Relaxed structures: Sc2Pt4AlGe

In Sc2Pt4AlGe, one Pt atom in 12 (next to 1 Al, 2 Ge, 4 Pt and 4 Sc) was replaced by Ni or Ir. All runs used one cell of 24 atoms, in which the atoms and the lattice relaxed.

Sc2Pt4AlGe (Amm2), relaxed in r2SCAN (our DFT code):
{"group": "Amm2", "cell": {"a": 7.161, "b": 3.556, "c": 10.374}, "sites": [["Al", "2a", 0, 0, 0.2768], ["Ge", "2b", 0.5, 0, 0.799], ["Pt", "4c", 0.2004, 0, 0.6715], ["Pt", "4c", 0.2962, 0, 0.4094], ["Sc", "2a", 0, 0, 0.9992], ["Sc", "2b", 0.5, 0, 0.077]]}

Sc2Pt4AlGe (Amm2), relaxed in PBEsol (our DFT code):
{"group": "Amm2", "cell": {"a": 7.141, "b": 3.542, "c": 10.266}, "sites": [["Al", "2a", 0, 0, 0.2768], ["Ge", "2b", 0.5, 0, 0.7997], ["Pt", "4c", 0.2003, 0, 0.6709], ["Pt", "4c", 0.2966, 0, 0.4092], ["Sc", "2a", 0, 0, 0.9981], ["Sc", "2b", 0.5, 0, 0.079]]}

Sc2Pt4AlGe (Amm2), relaxed in SOGGA (VASP):
{"group": "Amm2", "cell": {"a": 7.134, "b": 3.542, "c": 10.181}, "sites": [["Al", "2a", 0, 0, 0.2763], ["Ge", "2b", 0.5, 0, 0.8003], ["Pt", "4c", 0.2001, 0, 0.6714], ["Pt", "4c", 0.2972, 0, 0.4085], ["Sc", "2a", 0, 0, 0.9969], ["Sc", "2b", 0.5, 0, 0.0805]]}

Sc2Pt4AlGe (Amm2), relaxed in r2SCAN+rVV10 (our DFT code):
{"group": "Amm2", "cell": {"a": 7.148, "b": 3.542, "c": 10.325}, "sites": [["Al", "2a", 0, 0, 0.2768], ["Ge", "2b", 0.5, 0, 0.7991], ["Pt", "4c", 0.2005, 0, 0.6715], ["Pt", "4c", 0.2962, 0, 0.4092], ["Sc", "2a", 0, 0, 0.9988], ["Sc", "2b", 0.5, 0, 0.0776]]}

Sc2Pt4AlGe (Amm2), relaxed in HSE06 (our DFT code):
{"group": "Amm2", "cell": {"a": 7.187, "b": 3.486, "c": 10.489}, "sites": [["Al", "2a", 0, 0, 0.279], ["Ge", "2b", 0.5, 0, 0.7973], ["Pt", "4c", 0.2015, 0, 0.6712], ["Pt", "4c", 0.2964, 0, 0.4091], ["Sc", "2a", 0, 0, 0.0027], ["Sc", "2b", 0.5, 0, 0.0742]]}

Ni substituting for Pt (next to 1 Al, 2 Ge, 4 Pt and 4 Sc) in Sc2Pt4AlGe (Amm2), 1 in 12, relaxed in r2SCAN (our DFT code):
24
Lattice="7.139 0 0.0221 -0.0159 5.3346 -5.1444 0.0159 5.3346 5.1444" pbc="T T T"
Sc 7.096 5.335 -5.119
Sc 3.573 5.335 -4.33
Pt 5.682 3.531 -3.348
Pt 1.406 3.603 -3.331
Pt 1.406 7.066 -3.331
Pt 5.682 7.138 -3.348
Al 7.108 5.335 -2.253
Ge 3.523 3.596 -2.019
Ge 3.523 7.073 -2.019
Ni 2.148 5.335 -1.009
Pt 2.117 1.764 -0.92
Pt 5.026 1.792 -0.924
Pt 4.977 5.335 -0.901
Pt 2.117 8.906 -0.92
Pt 5.026 8.878 -0.924
Sc 0.023 3.546 -0.035
Sc 0.023 7.123 -0.035
Sc 3.564 3.55 0.825
Sc 3.564 7.119 0.825
Pt 1.474 5.335 1.649
Pt 5.742 5.335 1.781
Al 0.036 3.575 2.834
Al 0.036 7.094 2.834
Ge 3.591 5.335 3.08

Ni substituting for Pt (next to 1 Al, 2 Ge, 4 Pt and 4 Sc) in Sc2Pt4AlGe (Amm2), 1 in 12, relaxed in PBEsol (our DFT code):
24
Lattice="7.1146 0 0.0192 -0.014 5.3108 -5.0977 0.014 5.3108 5.0977" pbc="T T T"
Sc 3.566 5.311 -4.276
Pt 5.665 3.518 -3.325
Pt 1.404 3.584 -3.314
Pt 1.404 7.038 -3.314
Pt 5.665 7.103 -3.325
Al 7.093 5.311 -2.233
Ge 3.51 3.581 -1.995
Ge 3.51 7.04 -1.995
Ni 2.139 5.311 -0.989
Pt 2.111 1.753 -0.914
Pt 5.007 1.787 -0.919
Pt 4.964 5.311 -0.898
Pt 5.007 8.834 -0.919
Pt 2.111 8.869 -0.914
Sc 0.024 3.53 -0.042
Sc 0.024 7.092 -0.042
Sc 3.551 3.533 0.832
Sc 3.551 7.089 0.832
Pt 1.464 5.311 1.633
Pt 5.719 5.311 1.755
Al 0.034 3.56 2.807
Al 0.034 7.062 2.807
Ge 3.578 5.311 3.054
Sc 7.1 5.311 5.11

Ni substituting for Pt (next to 1 Al, 2 Ge, 4 Pt and 4 Sc) in Sc2Pt4AlGe (Amm2), 1 in 12, relaxed in SOGGA (VASP):
24
Lattice="7.107 0 0.0171 -0.0125 5.3094 -5.0576 0.0125 5.3094 5.0576" pbc="T T T"
Sc 3.564 5.309 -4.232
Pt 5.661 3.519 -3.297
Pt 1.403 3.583 -3.286
Pt 1.403 7.036 -3.286
Pt 5.661 7.1 -3.297
Al 7.086 5.309 -2.222
Ge 3.506 3.58 -1.976
Ge 3.506 7.038 -1.976
Ni 2.139 5.309 -0.983
Pt 2.113 1.751 -0.915
Pt 4.996 1.789 -0.92
Pt 4.956 5.309 -0.899
Pt 4.996 8.83 -0.92
Pt 2.113 8.868 -0.915
Sc 0.025 3.529 -0.052
Sc 0.025 7.09 -0.052
Sc 3.547 3.531 0.84
Sc 3.547 7.088 0.84
Pt 1.46 5.309 1.631
Pt 5.712 5.309 1.743
Al 0.032 3.557 2.781
Al 0.032 7.062 2.781
Ge 3.575 5.309 3.034
Sc 7.09 5.309 5.055

Ni substituting for Pt (next to 1 Al, 2 Ge, 4 Pt and 4 Sc) in Sc2Pt4AlGe (Amm2), 1 in 12, relaxed in r2SCAN+rVV10 (our DFT code):
24
Lattice="7.1247 0 0.0213 -0.0154 5.3115 -5.1228 0.0154 5.3115 5.1228" pbc="T T T"
Sc 3.57 5.312 -4.306
Pt 5.669 3.514 -3.335
Pt 1.404 3.589 -3.319
Pt 1.404 7.034 -3.319
Pt 5.669 7.109 -3.335
Al 7.092 5.312 -2.245
Ge 3.513 3.58 -2.009
Ge 3.513 7.043 -2.009
Ni 2.139 5.312 -1.003
Pt 2.114 1.751 -0.918
Pt 5.017 1.787 -0.921
Pt 4.966 5.312 -0.899
Pt 5.017 8.836 -0.921
Pt 2.114 8.872 -0.918
Sc 7.095 0 0.02
Sc 0.025 3.532 -0.038
Sc 0.025 7.091 -0.038
Sc 3.555 3.534 0.826
Sc 3.555 7.089 0.826
Pt 1.473 5.312 1.644
Pt 5.73 5.312 1.772
Al 0.037 3.56 2.821
Al 0.037 7.063 2.821
Ge 3.588 5.312 3.067

Ni substituting for Pt (next to 1 Al, 2 Ge, 4 Pt and 4 Sc) in Sc2Pt4AlGe (Amm2), 1 in 12, relaxed in HSE06 (our DFT code):
24
Lattice="7.1701 0 0.0153 -0.0108 5.2014 -5.227 0.0108 5.2014 5.227" pbc="T T T"
Sc 7.112 5.201 -5.175
Sc 3.618 5.201 -4.444
Pt 5.69 3.416 -3.42
Pt 1.418 3.542 -3.402
Pt 1.418 6.861 -3.402
Al 7.105 5.201 -2.279
Ge 3.522 3.511 -2.081
Ge 3.522 6.892 -2.081
Ni 2.126 5.201 -1.008
Pt 2.141 1.694 -0.942
Pt 5.062 1.787 -0.945
Pt 4.982 5.201 -0.923
Pt 5.062 8.616 -0.945
Pt 2.141 8.709 -0.942
Sc 0.039 3.463 0.016
Sc 0.039 6.94 0.016
Sc 3.564 3.467 0.795
Sc 3.564 6.936 0.795
Pt 1.498 5.201 1.703
Pt 5.7 1.785 1.807
Pt 5.771 5.201 1.801
Al 0.047 3.476 2.91
Al 0.047 6.927 2.91
Ge 3.65 5.201 3.11

Ir substituting for Pt (next to 1 Al, 2 Ge, 4 Pt and 4 Sc) in Sc2Pt4AlGe (Amm2), 1 in 12, relaxed in r2SCAN (our DFT code):
24
Lattice="7.174 0 0.0178 -0.0128 5.2755 -5.2204 0.0128 5.2755 5.2204" pbc="T T T"
Sc 3.533 5.275 -4.431
Pt 5.729 3.583 -3.418
Pt 5.729 6.968 -3.418
Al 0.092 5.275 -2.303
Ge 3.587 3.552 -2.105
Ge 3.587 6.999 -2.105
Pt 2.098 1.827 -0.955
Ir 2.211 5.275 -0.953
Pt 2.098 8.724 -0.955
Pt 5.019 1.75 -0.926
Pt 5.131 5.275 -0.903
Pt 5.019 8.801 -0.926
Sc 7.171 3.538 0.036
Sc 7.171 7.013 0.036
Sc 3.596 3.539 0.793
Sc 3.596 7.012 0.793
Pt 1.45 1.796 1.765
Pt 1.42 5.275 1.787
Pt 5.717 5.275 1.837
Pt 1.45 8.755 1.765
Al 7.145 3.496 2.921
Al 7.145 7.055 2.921
Ge 3.534 5.275 3.144
Sc 0.031 5.275 5.218

Ir substituting for Pt (next to 1 Al, 2 Ge, 4 Pt and 4 Sc) in Sc2Pt4AlGe (Amm2), 1 in 12, relaxed in PBEsol (our DFT code):
24
Lattice="7.1557 0 0.0144 -0.0104 5.2441 -5.1752 0.0104 5.2441 5.1752" pbc="T T T"
Sc 3.527 5.244 -4.383
Pt 5.716 3.56 -3.402
Pt 5.716 6.928 -3.402
Al 0.083 5.244 -2.281
Ge 3.582 3.533 -2.084
Ge 3.582 6.956 -2.084
Pt 5.006 1.741 -0.923
Pt 2.099 1.817 -0.947
Ir 2.193 5.244 -0.936
Pt 5.104 5.244 -0.9
Pt 2.099 8.671 -0.947
Pt 5.006 8.747 -0.923
Sc 7.154 3.516 0.025
Sc 7.154 6.973 0.025
Sc 3.587 3.516 0.804
Sc 3.587 6.972 0.804
Pt 1.447 1.781 1.744
Pt 1.447 8.707 1.744
Pt 1.417 5.244 1.766
Pt 5.702 5.244 1.809
Al 7.128 3.475 2.892
Al 7.128 7.013 2.892
Ge 3.527 5.244 3.12
Sc 0.032 5.244 5.164

Ir substituting for Pt (next to 1 Al, 2 Ge, 4 Pt and 4 Sc) in Sc2Pt4AlGe (Amm2), 1 in 12, relaxed in SOGGA (VASP):
24
Lattice="7.1498 0 0.0136 -0.0099 5.2349 -5.1399 0.0099 5.2349 5.1399" pbc="T T T"
Sc 3.522 5.235 -4.344
Pt 5.712 3.555 -3.378
Pt 5.712 6.915 -3.378
Al 0.08 5.235 -2.271
Ge 3.582 3.527 -2.066
Ge 3.582 6.943 -2.066
Pt 5 1.737 -0.924
Pt 2.101 1.819 -0.945
Ir 2.187 5.235 -0.933
Pt 5.095 5.235 -0.898
Pt 2.101 8.651 -0.945
Pt 5 8.733 -0.924
Sc 7.148 3.509 0.015
Sc 7.148 6.96 0.015
Sc 3.585 3.509 0.812
Sc 3.585 6.96 0.812
Pt 1.447 1.777 1.736
Pt 1.447 8.693 1.736
Pt 1.415 5.235 1.762
Pt 5.697 5.235 1.801
Al 7.122 3.467 2.868
Al 7.122 7.003 2.868
Ge 3.521 5.235 3.104
Sc 0.034 5.235 5.117

Ir substituting for Pt (next to 1 Al, 2 Ge, 4 Pt and 4 Sc) in Sc2Pt4AlGe (Amm2), 1 in 12, relaxed in r2SCAN+rVV10 (our DFT code):
24
Lattice="7.164 0 0.0168 -0.0121 5.2407 -5.2066 0.0121 5.2407 5.2066" pbc="T T T"
Sc 3.526 5.241 -4.42
Pt 5.72 3.561 -3.413
Pt 5.72 6.92 -3.413
Al 0.09 5.241 -2.295
Ge 3.586 3.53 -2.101
Ge 3.586 6.951 -2.101
Pt 2.096 1.823 -0.953
Pt 2.096 8.658 -0.953
Pt 5.013 1.736 -0.925
Ir 2.203 5.241 -0.949
Pt 5.121 5.241 -0.901
Pt 5.013 8.745 -0.925
Sc 7.16 3.514 0.036
Sc 7.16 6.967 0.036
Sc 3.594 3.515 0.796
Sc 3.594 6.966 0.796
Pt 1.451 1.784 1.758
Pt 1.418 5.241 1.784
Pt 5.705 5.241 1.83
Pt 1.451 8.698 1.758
Al 7.134 3.471 2.913
Al 7.134 7.01 2.913
Ge 3.525 5.241 3.137
Sc 0.035 5.241 5.201

Ir substituting for Pt (next to 1 Al, 2 Ge, 4 Pt and 4 Sc) in Sc2Pt4AlGe (Amm2), 1 in 12, relaxed in HSE06 (our DFT code):
24
Lattice="7.1955 0 0.0171 -0.0123 5.1919 -5.2613 0.0123 5.1919 5.2613" pbc="T T T"
Sc 0.015 5.192 -5.243
Sc 3.54 5.192 -4.496
Pt 5.741 3.532 -3.448
Pt 5.741 6.851 -3.448
Al 0.091 5.192 -2.301
Ge 3.603 3.504 -2.136
Ge 3.603 6.879 -2.136
Pt 2.107 1.824 -0.968
Ir 2.212 5.192 -0.966
Pt 2.107 8.56 -0.968
Pt 5.034 1.718 -0.942
Pt 5.143 5.192 -0.912
Pt 5.034 8.666 -0.942
Sc 7.194 3.484 0.068
Sc 7.194 6.9 0.068
Sc 3.608 3.485 0.78
Sc 3.608 6.899 0.78
Pt 1.463 1.764 1.774
Pt 1.424 5.192 1.816
Pt 1.463 8.62 1.774
Pt 5.724 5.192 1.851
Al 7.165 3.432 2.96
Al 7.165 6.952 2.96
Ge 3.537 5.192 3.159
